Relaxed structures: Li2TaNbO6

In Li2TaNbO6, one Ta atom in 4 was replaced by W or Bi. All runs used one cell of 40 atoms, in which the atoms and the lattice relaxed.

W substituting for Ta in Li2TaNbO6 (Amm2), 1 in 4, spin-polarized, relaxed in PBE (VASP):
{"group": "Fmm2", "cell": {"a": 11.304, "b": 13.221, "c": 15.353}, "sites": [["Li", "8d", 0.1234, 0, 0.2491], ["Li", "8d", 0.1285, 0, 0.7532], ["Li", "16e", 0.1234, 0.249, 0.9988], ["Nb", "8b", 0.25, 0.25, 0.2095], ["Nb", "8d", 0.2472, 0, 0.4615], ["O", "4a", 0, 0, 0.1569], ["O", "4a", 0, 0, 0.6557], ["O", "8b", 0.25, 0.25, 0.0935], ["O", "8c", 0, 0.2484, 0.9059], ["O", "8d", 0.2479, 0, 0.345], ["O", "16e", 0.1228, 0.0966, 0.5011], ["O", "16e", 0.125, 0.1553, 0.2497], ["O", "16e", 0.1252, 0.1535, 0.7487], ["O", "16e", 0.1259, 0.0953, 0.0005], ["Ta", "4a", 0, 0, 0.0391], ["Ta", "8c", 0, 0.2489, 0.7884], ["W", "4a", 0, 0, 0.5411]]}

Bi substituting for Ta in Li2TaNbO6 (Amm2), 1 in 4, relaxed in PBE (VASP):
{"group": "Fmm2", "cell": {"a": 11.451, "b": 13.344, "c": 15.313}, "sites": [["Bi", "4a", 0, 0, 0.5408], ["Li", "8d", 0.1249, 0, 0.2485], ["Li", "8d", 0.1259, 0, 0.7502], ["Li", "16e", 0.1251, 0.2495, 0.4989], ["Nb", "8b", 0.25, 0.25, 0.2123], ["Nb", "8d", 0.2439, 0, 0.9576], ["O", "4a", 0, 0, 0.1562], ["O", "4a", 0, 0, 0.6687], ["O", "8b", 0.25, 0.25, 0.0957], ["O", "8c", 0, 0.2482, 0.4075], ["O", "8d", 0.2464, 0, 0.8412], ["O", "16e", 0.123, 0.095, 0.9985], ["O", "16e", 0.1251, 0.1543, 0.2502], ["O", "16e", 0.1251, 0.1571, 0.7523], ["O", "16e", 0.1344, 0.0977, 0.4979], ["Ta", "4a", 0, 0, 0.0385], ["Ta", "8c", 0, 0.2484, 0.2895]]}
